Relaxed structures: BaN2

A uniaxial stress strained BaN2 along [100]. Positive strain is tensile. The atoms and the rest of the lattice relaxed, so that the only stress is the imposed one.

BaN2 (C2/c), relaxed in r2SCAN:
{"group": "C2/c", "cell": {"a": 7.163, "b": 4.407, "c": 7.261, "beta": 104.76}, "sites": [["Ba", "4e", 0, 0.2054, 0.25], ["N", "8f", 0.203, 0.3531, 0.9549]]}

BaN2 (C2/c), -1.2% uniaxial strain along [100], relaxed in r2SCAN:
{"group": "C2/c", "cell": {"a": 7.079, "b": 4.427, "c": 7.293, "beta": 104.95}, "sites": [["Ba", "4e", 0, 0.2058, 0.25], ["N", "8f", 0.2027, 0.3531, 0.9551]]}

BaN2 (C2/c), -1.2% uniaxial strain along [100], relaxed in PBEsol:
{"group": "C2/c", "cell": {"a": 6.974, "b": 4.378, "c": 7.203, "beta": 105.06}, "sites": [["Ba", "4e", 0, 0.204, 0.25], ["N", "8f", 0.202, 0.3549, 0.9547]]}

BaN2 (C2/c), -2.4% uniaxial strain along [100], relaxed in r2SCAN:
{"group": "C2/c", "cell": {"a": 6.993, "b": 4.448, "c": 7.329, "beta": 105.18}, "sites": [["Ba", "4e", 0, 0.2061, 0.25], ["N", "8f", 0.2023, 0.3529, 0.9552]]}

BaN2 (C2/c), -2.4% uniaxial strain along [100], relaxed in PBEsol:
{"group": "C2/c", "cell": {"a": 6.89, "b": 4.4, "c": 7.238, "beta": 105.32}, "sites": [["Ba", "4e", 0, 0.2043, 0.25], ["N", "8f", 0.2016, 0.3547, 0.9548]]}

BaN2 (C2/c), -3.6% uniaxial strain along [100], relaxed in r2SCAN:
{"group": "C2/c", "cell": {"a": 6.907, "b": 4.468, "c": 7.366, "beta": 105.43}, "sites": [["Ba", "4e", 0, 0.2063, 0.25], ["N", "8f", 0.2019, 0.3528, 0.9552]]}

BaN2 (C2/c), -3.6% uniaxial strain along [100], relaxed in PBEsol:
{"group": "C2/c", "cell": {"a": 6.805, "b": 4.42, "c": 7.276, "beta": 105.58}, "sites": [["Ba", "4e", 0, 0.2046, 0.25], ["N", "8f", 0.2012, 0.3545, 0.9549]]}

BaN2 (C2/c), -3.6% uniaxial strain along [100], other dimensions held, relaxed in r2SCAN:
{"group": "C2/c", "cell": {"a": 6.907, "b": 4.407, "c": 7.243, "beta": 104.25}, "sites": [["Ba", "4e", 0, 0.2036, 0.25], ["N", "8f", 0.2017, 0.3538, 0.9556]]}

BaN2 (C2/c), -3.6% uniaxial strain along [100], other dimensions held, relaxed in PBEsol:
{"group": "C2/c", "cell": {"a": 6.805, "b": 4.356, "c": 7.153, "beta": 104.31}, "sites": [["Ba", "4e", 0, 0.2018, 0.25], ["N", "8f", 0.2009, 0.3555, 0.9552]]}
